Relaxed structures: Co4NiSi10

Biaxial strain was applied to Co4NiSi10 in the (0001) plane. Positive strain is tensile. Indices refer to the conventional cell of the ordered crystal (R-3m). On the cubic axes of the simpler crystal in which Co and Ni aren't told apart, (0001) is of the type {111}. The atoms and the rest of the lattice relaxed, so that the only stress is the imposed one.

Co4NiSi10 (R-3m), relaxed in PBEsol (VASP):
{"group": "R-3m", "cell": {"a": 3.761, "c": 46.14}, "sites": [["Co", "6c", 0, 0, 0.2], ["Co", "6c", 0, 0, 0.3999], ["Ni", "3a", 0, 0, 0], ["Si", "6c", 0, 0, 0.0512], ["Si", "6c", 0, 0, 0.1501], ["Si", "6c", 0, 0, 0.2495], ["Si", "6c", 0, 0, 0.3508], ["Si", "6c", 0, 0, 0.4501]]}

Co4NiSi10 (R-3m), +1% biaxial strain in the (0001) plane, relaxed in PBEsol (VASP):
{"group": "R-3m", "cell": {"a": 3.798, "c": 45.815}, "sites": [["Co", "6c", 0, 0, 0.1999], ["Co", "6c", 0, 0, 0.3999], ["Ni", "3a", 0, 0, 0], ["Si", "6c", 0, 0, 0.0515], ["Si", "6c", 0, 0, 0.1497], ["Si", "6c", 0, 0, 0.2498], ["Si", "6c", 0, 0, 0.3506], ["Si", "6c", 0, 0, 0.4504]]}

Co4NiSi10 (R-3m), +2% biaxial strain in the (0001) plane, relaxed in PBEsol (VASP):
{"group": "R-3m", "cell": {"a": 3.836, "c": 45.512}, "sites": [["Co", "6c", 0, 0, 0.1999], ["Co", "6c", 0, 0, 0.3999], ["Ni", "3a", 0, 0, 0], ["Si", "6c", 0, 0, 0.0518], ["Si", "6c", 0, 0, 0.1494], ["Si", "6c", 0, 0, 0.2501], ["Si", "6c", 0, 0, 0.3503], ["Si", "6c", 0, 0, 0.4507]]}

Co4NiSi10 (R-3m), +3% biaxial strain in the (0001) plane, relaxed in PBEsol (VASP):
{"group": "R-3m", "cell": {"a": 3.873, "c": 45.237}, "sites": [["Co", "6c", 0, 0, 0.1999], ["Co", "6c", 0, 0, 0.4], ["Ni", "3a", 0, 0, 0], ["Si", "6c", 0, 0, 0.0521], ["Si", "6c", 0, 0, 0.1491], ["Si", "6c", 0, 0, 0.2503], ["Si", "6c", 0, 0, 0.3501], ["Si", "6c", 0, 0, 0.451]]}

Co4NiSi10 (R-3m), +3% biaxial strain in the (0001) plane, other dimensions held, relaxed in PBEsol (VASP):
{"group": "R-3m", "cell": {"a": 3.873, "c": 46.14}, "sites": [["Co", "6c", 0, 0, 0.1999], ["Co", "6c", 0, 0, 0.4], ["Ni", "3a", 0, 0, 0], ["Si", "6c", 0, 0, 0.0518], ["Si", "6c", 0, 0, 0.1495], ["Si", "6c", 0, 0, 0.2499], ["Si", "6c", 0, 0, 0.3504], ["Si", "6c", 0, 0, 0.4507]]}
